Relaxed structures: Pb3CdSe4

Biaxial strain was applied to Pb3CdSe4 in the (010) plane. Positive strain is tensile. Indices refer to the conventional cell of the ordered crystal (C2/m). On the cubic axes of the simpler crystal in which Cd and Pb aren't told apart, (010) is of the type {110}. The atoms and the rest of the lattice relaxed, so that the only stress is the imposed one.

Pb3CdSe4 (C2/m), relaxed in LDA (SIESTA):
{"group": "C2/m", "cell": {"a": 13.929, "b": 4.214, "c": 7.3, "beta": 99.96}, "sites": [["Cd", "2a", 0, 0, 0], ["Pb", "2d", 0, 0.5, 0.5], ["Pb", "4i", 0.246, 0, 0.7524], ["Se", "4i", 0.1134, 0.5, 0.8898], ["Se", "4i", 0.1223, 0, 0.3555]]}

Pb3CdSe4 (C2/m), -0.75% biaxial strain in the (010) plane, relaxed in r2SCAN (our DFT code):
{"group": "C2/m", "cell": {"a": 14.072, "b": 4.309, "c": 7.391, "beta": 100.16}, "sites": [["Cd", "2a", 0, 0, 0], ["Pb", "2d", 0, 0.5, 0.5], ["Pb", "4i", 0.2487, 0, 0.7544], ["Se", "4i", 0.1153, 0.5, 0.8883], ["Se", "4i", 0.1213, 0, 0.3547]]}

Pb3CdSe4 (C2/m), -0.75% biaxial strain in the (010) plane, relaxed in PBEsol (our DFT code):
{"group": "C2/m", "cell": {"a": 13.901, "b": 4.263, "c": 7.29, "beta": 99.95}, "sites": [["Cd", "2a", 0, 0, 0], ["Pb", "2d", 0, 0.5, 0.5], ["Pb", "4i", 0.2465, 0, 0.7526], ["Se", "4i", 0.1144, 0.5, 0.889], ["Se", "4i", 0.1221, 0, 0.3555]]}

Pb3CdSe4 (C2/m), -0.75% biaxial strain in the (010) plane, relaxed in LDA (SIESTA):
{"group": "C2/m", "cell": {"a": 13.825, "b": 4.242, "c": 7.246, "beta": 99.95}, "sites": [["Cd", "2a", 0, 0, 0], ["Pb", "2d", 0, 0.5, 0.5], ["Pb", "4i", 0.2455, 0, 0.7522], ["Se", "4i", 0.1138, 0.5, 0.8898], ["Se", "4i", 0.1219, 0, 0.3544]]}

Pb3CdSe4 (C2/m), -1.5% biaxial strain in the (010) plane, relaxed in r2SCAN (our DFT code):
{"group": "C2/m", "cell": {"a": 13.966, "b": 4.341, "c": 7.336, "beta": 100.16}, "sites": [["Cd", "2a", 0, 0, 0], ["Pb", "2d", 0, 0.5, 0.5], ["Pb", "4i", 0.2481, 0, 0.754], ["Se", "4i", 0.116, 0.5, 0.8881], ["Se", "4i", 0.1208, 0, 0.3532]]}

Pb3CdSe4 (C2/m), -1.5% biaxial strain in the (010) plane, relaxed in PBEsol (our DFT code):
{"group": "C2/m", "cell": {"a": 13.796, "b": 4.294, "c": 7.235, "beta": 99.95}, "sites": [["Cd", "2a", 0, 0, 0], ["Pb", "2d", 0, 0.5, 0.5], ["Pb", "4i", 0.246, 0, 0.7523], ["Se", "4i", 0.1149, 0.5, 0.8889], ["Se", "4i", 0.1216, 0, 0.3541]]}

Pb3CdSe4 (C2/m), -1.5% biaxial strain in the (010) plane, relaxed in LDA (SIESTA):
{"group": "C2/m", "cell": {"a": 13.721, "b": 4.272, "c": 7.192, "beta": 99.95}, "sites": [["Cd", "2a", 0, 0, 0], ["Pb", "2d", 0, 0.5, 0.5], ["Pb", "4i", 0.2451, 0, 0.7519], ["Se", "4i", 0.1142, 0.5, 0.8897], ["Se", "4i", 0.1216, 0, 0.3533]]}

Pb3CdSe4 (C2/m), -2.25% biaxial strain in the (010) plane, relaxed in r2SCAN (our DFT code):
{"group": "C2/m", "cell": {"a": 13.86, "b": 4.374, "c": 7.28, "beta": 100.16}, "sites": [["Cd", "2a", 0, 0, 0], ["Pb", "2d", 0, 0.5, 0.5], ["Pb", "4i", 0.2475, 0, 0.7536], ["Se", "4i", 0.1167, 0.5, 0.8878], ["Se", "4i", 0.1202, 0, 0.3518]]}

Pb3CdSe4 (C2/m), -2.25% biaxial strain in the (010) plane, relaxed in PBEsol (our DFT code):
{"group": "C2/m", "cell": {"a": 13.69, "b": 4.326, "c": 7.18, "beta": 99.95}, "sites": [["Cd", "2a", 0, 0, 0], ["Pb", "2d", 0, 0.5, 0.5], ["Pb", "4i", 0.2456, 0, 0.7521], ["Se", "4i", 0.1155, 0.5, 0.8888], ["Se", "4i", 0.1211, 0, 0.3528]]}

Pb3CdSe4 (C2/m), -2.25% biaxial strain in the (010) plane, relaxed in LDA (SIESTA):
{"group": "C2/m", "cell": {"a": 13.616, "b": 4.303, "c": 7.137, "beta": 99.95}, "sites": [["Cd", "2a", 0, 0, 0], ["Pb", "2d", 0, 0.5, 0.5], ["Pb", "4i", 0.2447, 0, 0.7516], ["Se", "4i", 0.1147, 0.5, 0.8897], ["Se", "4i", 0.1213, 0, 0.3523]]}

Pb3CdSe4 (C2/m), -2.25% biaxial strain in the (010) plane, other dimensions held, relaxed in r2SCAN (our DFT code):
{"group": "C2/m", "cell": {"a": 13.86, "b": 4.28, "c": 7.28, "beta": 100.16}, "sites": [["Cd", "2a", 0, 0, 0], ["Pb", "2d", 0, 0.5, 0.5], ["Pb", "4i", 0.2469, 0, 0.7528], ["Se", "4i", 0.1154, 0.5, 0.8885], ["Se", "4i", 0.1216, 0, 0.3546]]}

Pb3CdSe4 (C2/m), -2.25% biaxial strain in the (010) plane, other dimensions held, relaxed in PBEsol (our DFT code):
{"group": "C2/m", "cell": {"a": 13.69, "b": 4.233, "c": 7.18, "beta": 99.95}, "sites": [["Cd", "2a", 0, 0, 0], ["Pb", "2d", 0, 0.5, 0.5], ["Pb", "4i", 0.2451, 0, 0.7516], ["Se", "4i", 0.1145, 0.5, 0.8893], ["Se", "4i", 0.1221, 0, 0.3549]]}

Pb3CdSe4 (C2/m), -2.25% biaxial strain in the (010) plane, other dimensions held, relaxed in LDA (SIESTA):
{"group": "C2/m", "cell": {"a": 13.616, "b": 4.214, "c": 7.137, "beta": 99.95}, "sites": [["Cd", "2a", 0, 0, 0], ["Pb", "2d", 0, 0.5, 0.5], ["Pb", "4i", 0.2443, 0, 0.7512], ["Se", "4i", 0.114, 0.5, 0.8901], ["Se", "4i", 0.122, 0, 0.3538]]}
